Relaxed structures: IrPt

Films of IrPt with (10-11) faces were cut to different thicknesses. Each has the bulk's composition, and bare surfaces. Indices refer to the conventional cell of the ordered crystal (R-3m). On the cubic axes of the simpler crystal in which Ir and Pt aren't told apart, (10-11) is of the type {533}. The in-plane lattice was held at the bulk's, and all atoms relaxed.

IrPt (R-3m), relaxed in r2SCAN (VASP):
{"group": "R-3m", "cell": {"a": 2.758, "c": 27.005}, "sites": [["Ir", "6c", 0, 0, 0.1272], ["Pt", "6c", 0, 0, 0.3767]]}

IrPt (R-3m), relaxed in PBEsol (VASP):
{"group": "R-3m", "cell": {"a": 2.741, "c": 26.844}, "sites": [["Ir", "6c", 0, 0, 0.1271], ["Pt", "6c", 0, 0, 0.3765]]}

The (10-11) surface of IrPt (R-3m), 4.7 Å film, relaxed in r2SCAN (VASP):
8
Lattice="2.7575 0 0 -1.3787 9.0367 0 0 0 17.1427" pbc="T T F"
Pt 1.379 7.625 6.701
Ir 0 5.426 7.192
Ir 1.379 3.243 7.713
Pt 0 0.88 7.959
Pt 0 7.528 9.184
Ir 1.379 5.165 9.429
Ir 0 2.982 9.951
Pt 1.379 0.784 10.442

The (10-11) surface of IrPt (R-3m), 4.7 Å film, relaxed in PBEsol (VASP):
8
Lattice="2.7411 0 0 -1.3705 8.9829 0 0 0 17.1427" pbc="T T F"
Pt 1.371 7.577 6.714
Ir 0 5.388 7.197
Ir 1.371 3.214 7.716
Pt 0 0.869 7.984
Pt 0 7.489 9.159
Ir 1.371 5.144 9.426
Ir 0 2.97 9.946
Pt 1.371 0.781 10.428

The (10-11) surface of IrPt (R-3m), 7.1 Å film, relaxed in r2SCAN (VASP):
12
Lattice="2.7575 0 0 -1.3787 9.0367 0 0 0 19.5057" pbc="T T F"
Pt 1.379 7.619 6.572
Ir 0 5.395 7.236
Ir 1.379 3.223 7.738
Pt 0 0.898 8.05
Pt 0 7.582 8.931
Ir 1.379 5.258 9.517
Ir 0 2.941 9.989
Pt 1.379 0.617 10.574
Pt 1.379 7.3 11.456
Ir 0 4.976 11.768
Ir 1.379 2.804 12.27
Pt 0 0.58 12.933

The (10-11) surface of IrPt (R-3m), 7.1 Å film, relaxed in PBEsol (VASP):
12
Lattice="2.7411 0 0 -1.3705 8.9829 0 0 0 19.5057" pbc="T T F"
Pt 1.371 7.587 6.602
Ir 0 5.371 7.243
Ir 1.371 3.204 7.742
Pt 0 0.892 8.07
Pt 0 7.529 8.942
Ir 1.371 5.221 9.518
Ir 0 2.929 9.988
Pt 1.371 0.621 10.564
Pt 1.371 7.258 11.436
Ir 0 4.945 11.763
Ir 1.371 2.779 12.263
Pt 0 0.563 12.903

The (10-11) surface of IrPt (R-3m), 9.5 Å film, relaxed in r2SCAN (VASP):
16
Lattice="2.7575 0 0 -1.3787 9.0367 0 0 0 21.8688" pbc="T T F"
Pt 1.379 7.628 6.561
Ir 0 5.416 7.219
Ir 1.379 3.247 7.73
Pt 0 0.93 8.016
Pt 0 7.618 8.905
Ir 1.379 5.225 9.516
Ir 0 2.978 10.04
Pt 1.379 0.691 10.578
Pt 1.379 7.298 11.291
Ir 0 5.011 11.829
Ir 1.379 2.764 12.353
Pt 0 0.371 12.964
Pt 0 7.06 13.853
Ir 1.379 4.742 14.139
Ir 0 2.573 14.65
Pt 1.379 0.361 15.307

The (10-11) surface of IrPt (R-3m), 9.5 Å film, relaxed in PBEsol (VASP):
16
Lattice="2.7411 0 0 -1.3705 8.9829 0 0 0 21.8688" pbc="T T F"
Pt 1.371 7.591 6.596
Ir 0 5.387 7.236
Ir 1.371 3.222 7.746
Pt 0 0.918 8.053
Pt 0 7.559 8.923
Ir 1.371 5.197 9.524
Ir 0 2.96 10.041
Pt 1.371 0.683 10.574
Pt 1.371 7.259 11.295
Ir 0 4.981 11.828
Ir 1.371 2.745 12.345
Pt 0 0.383 12.946
Pt 0 7.024 13.816
Ir 1.371 4.719 14.122
Ir 0 2.555 14.633
Pt 1.371 0.35 15.273
